Relaxed structures: PtCuAl3

One point defect at a time was put into PtCuAl3: Pt vacancy; Pt interstitial. The perfect cell has 30 atoms. Its lattice was held, and the atoms relaxed.

A neutral Pt interstitial in PtCuAl3 (P3m1), 30-atom cell, relaxed in PBE (Quantum ESPRESSO):
31
Lattice="6.3525 -3.6676 0 -6.3525 -3.6676 0 0 0 -10.1445" pbc="T T T"
Cu -2.189 -6.044 -9.397
Cu -0.095 -2.417 -9.397
Pt 2.07 -6.085 -9.327
Al -0.037 -4.869 -8.411
Al 4.17 -4.759 -8.421
Al 1.971 -1.232 -8.421
Cu -2.226 -3.605 -7.671
Al 1.983 -6.035 -6.851
Al 4.164 -2.451 -6.915
Al -0.03 -2.381 -6.915
Pt 4.165 -4.876 -5.896
Pt -4.282 -4.837 -5.896
Pt -0.09 -4.838 -5.885
Al 2.05 -3.627 -5.191
Al 6.284 -3.629 -5.191
Al -2.19 -3.626 -4.996
Cu 2.051 -6.074 -4.288
Cu -0.059 -2.407 -4.312
Cu 4.173 -2.413 -4.312
Al -0.052 -4.86 -3.33
Al 4.181 -4.838 -3.336
Al 2.045 -1.202 -3.336
Al 2.061 -6.08 -1.863
Al -0.058 -2.41 -1.864
Al 4.176 -2.412 -1.864
Pt -0.086 -4.841 -0.855
Pt 4.206 -4.843 -0.863
Pt 2.062 -1.221 -0.863
Al -2.182 -3.63 -0.184
Al -0.059 -7.298 -0.113
Al 2.056 -3.636 -0.113
